Cubic MgYPdAu from first principles

This crystal was built from MgYPdAg (F-43m) by replacing Ag by Au.

How was it computed?
r2SCAN: meta-GGA DFT (our DFT code), gave the structure
PBEsol: plane-wave DFT (our DFT code), relaxed for itself

Computing times, on virtual CPUs of a shared AMD EPYC server
Method | k-points | One run
r2SCAN (our DFT code) | 9×9×9 | 31 s on 1 CPU
PBEsol (our DFT code) | 9×9×9 | 16 s on 1 CPU
MS2 (VASP) | 9×9×9 | not given
HSE06 (our DFT code) | 7×7×7 | 63 s on 2 CPUs
sX-LDA (VASP) | 8×8×8 | not given
One run is the wall time to compute the 4-atom cell from scratch, at fixed geometry with those k-points, plus any analysis of its bands, orbitals and charges, which differs between methods. sX-LDA (VASP) takes its exact exchange from every second k-point along each axis.

The plasma energy is the unscreened one, from the bands' slopes on the Fermi surface, which was sampled on a fine grid of its own, and not on the k-mesh. It is not the plasmon's energy, which is shifted by transitions between bands. Among metals that have been measured, Drude fits to optical data mostly come within 10% of such values for simple and noble metals. They are up to about 40% lower for transition metals and their compounds, and lower still for strongly correlated ones. Spin-orbit coupling can matter with Au: in tests on metals with 5d elements, it lowered the plasma energy by 5% typically and 17% at most. The resistivity is only the part that phonons cause in a perfect, ordered crystal, by the Boltzmann equation with harmonic phonons and no thermal expansion. ABINIT's is scaled to our DFT code's PBEsol plasma energy. In tests, half of 74 compounds measured 1.1 to 2 times r2SCAN's value, or 1.2 to 2.1 times PBEsol's, in part from their defects. A quarter measured more, carbides often several times as much, and a few about a third less than was computed. Spin-orbit coupling is left out, and can matter with Au: in tests with Ta, W, Re, Ir and Pt, leaving it out put the resistivity 4 to 36% low.

Where are the atoms?
The crystal is cubic (F-43m). Its primitive cell in POSCAR format:
MgYPdAu
1.0
0 3.4042 3.4042
3.4042 0 3.4042
3.4042 3.4042 0
Mg Y Pd Au
1 1 1 1
Direct
0.5 0.5 0.5
0 0 0
0.75 0.75 0.75
0.25 0.25 0.25

What does the calculation predict?
Property | r2SCAN | PBEsol
Formation energy (eV/atom) | −0.802 | −0.768
Volume per atom (Å³) | 19.73 | 19.25
Resistivity from phonons at 300 K (mean over directions), in μΩ cm | 22.1 | 20.2
Drude plasma energy (mean over directions), in eV | 6.53 | 6.38

It has no band gap in r2SCAN. It has none in HSE06 or sX-LDA either.

What is known of its stability?
At 0 K, r2SCAN finds no imaginary vibration in a supercell of 108 atoms.